Relaxed structures: Hf4NbC2N3

One point defect at a time was put into Hf4NbC2N3: Hf vacancy (site 2 of 4); Hf vacancy (site 4 of 4). The perfect cell has 30 atoms. Its lattice was held, and the atoms relaxed.

A neutral Hf vacancy (site 2 of 4) in Hf4NbC2N3 (Cm), 30-atom cell, relaxed in r2SCAN:
29
Lattice="5.0871 0 5.0895 -5.1029 0 5.1053 5.095 -6.8035 -0.0079" pbc="T T T"
Hf -0.055 0 0.104
Hf 3.088 -4.548 1.102
Nb 1.037 -2.169 1.967
N 1.068 0 1.999
N 4.057 -4.396 3.046
N -1.038 -2.408 3.054
Hf 4.076 -2.208 3.081
Hf 1.911 0 4.024
Hf 2.031 -4.589 4.074
N 7.128 -4.537 4.062
N 2.033 -2.266 4.07
N -3.166 0 4.125
Hf 5.057 -4.55 5.045
C 0.007 -4.53 5.094
Hf -0.038 -2.253 5.053
C 5.102 -2.274 5.086
C 0.071 0 5.218
C 3.044 -4.548 6.104
C -2.051 -2.256 6.112
Hf -2.009 0 6.051
C 2.971 0 6.073
Hf 3.08 -2.255 6.2
Nb 1.029 -4.635 7.064
N 6.109 -4.56 7.134
N 1.014 -2.243 7.142
Nb 1.178 0 7.068
Hf 4.068 -4.596 8.178
N -1.094 0 8.165
Hf 2.023 -2.215 9.172

A neutral Hf vacancy (site 2 of 4) in Hf4NbC2N3 (Cm), 30-atom cell, relaxed in PBEsol:
29
Lattice="5.053 0 5.0558 -5.0663 0 5.0691 5.0597 -6.7641 -0.0066" pbc="T T T"
Hf -0.054 0 0.094
Hf 3.057 -4.52 1.084
Nb 1.02 -2.166 1.968
N 1.05 0 1.989
N 4.042 -4.39 3.021
N -1.018 -2.374 3.028
Hf 4.051 -2.198 3.056
Hf 2.028 -4.562 4.038
N 7.08 -4.509 4.032
N 2.02 -2.255 4.039
Hf 1.907 0 4
N -3.133 0 4.089
Hf 5.031 -4.524 5.017
Hf -0.028 -2.241 5.023
C 0.012 -4.504 5.066
C 5.071 -2.26 5.059
C 0.061 0 5.173
Hf -1.998 0 6.012
C 2.954 0 6.042
C 3.017 -4.519 6.069
C -2.043 -2.245 6.076
Hf 3.051 -2.244 6.146
Nb 1.013 -4.598 7.03
Nb 1.154 0 7.04
N 6.063 -4.525 7.083
N 1.003 -2.239 7.089
Hf 4.044 -4.566 8.118
N -1.069 0 8.107
Hf 2.021 -2.202 9.1

A neutral Hf vacancy (site 4 of 4) in Hf4NbC2N3 (Cm), 30-atom cell, relaxed in r2SCAN:
29
Lattice="5.0871 0 5.0895 -5.1029 0 5.1053 5.095 -6.8035 -0.0079" pbc="T T T"
Hf 3.043 -4.559 1.008
Nb 1.049 -2.185 1.99
N 0.984 0 1.986
N 4.053 -4.535 3.051
N -1.042 -2.269 3.059
Hf 4.012 -2.229 3.092
Hf -0.908 0 3.111
Hf 1.998 -4.591 4.09
N 7.135 -4.393 4.054
N 2.04 -2.411 4.062
N -3.037 0 4.097
Hf 5.112 -4.56 5.092
C -0.004 -4.548 5.097
C 5.091 -2.255 5.089
Hf 0.017 -2.243 5.1
Hf 4.991 0 5.058
C -0.026 0 5.156
C 3.045 -4.541 6.125
C -2.05 -2.263 6.133
Hf 3.035 -2.245 6.105
Hf -2.087 0 6.244
C 3.059 0 6.198
Nb 1.084 0 6.934
Nb 1.041 -4.619 7.087
N 6.102 -4.547 7.122
N 1.007 -2.257 7.13
N -0.932 0 8.1
Hf 4.004 -4.574 8.19
Hf 1.99 -2.212 9.187

A neutral Hf vacancy (site 4 of 4) in Hf4NbC2N3 (Cm), 30-atom cell, relaxed in PBEsol:
29
Lattice="5.053 0 5.0558 -5.0663 0 5.0691 5.0597 -6.7641 -0.0066" pbc="T T T"
Hf 3.018 -4.531 0.999
Nb 1.037 -2.178 1.99
N 0.986 0 1.982
N 4.032 -4.507 3.027
N -1.028 -2.257 3.034
Hf 3.993 -2.218 3.068
Hf -0.91 0 3.085
N 7.082 -4.386 4.021
N 2.023 -2.378 4.028
Hf 1.991 -4.563 4.054
N -3.022 0 4.063
Hf 4.97 0 5.023
C 0.002 -4.52 5.07
Hf 5.078 -4.53 5.056
Hf 0.018 -2.234 5.063
C 5.061 -2.245 5.063
C -0.019 0 5.12
C 3.018 -4.513 6.084
C -2.042 -2.251 6.09
Hf 3.011 -2.233 6.062
C 3.034 0 6.146
Hf -2.067 0 6.194
Nb 1.073 0 6.911
Nb 1.03 -4.586 7.053
N 6.057 -4.517 7.077
N 0.997 -2.248 7.084
N -0.927 0 8.048
Hf 3.987 -4.546 8.13
Hf 1.985 -2.202 9.117
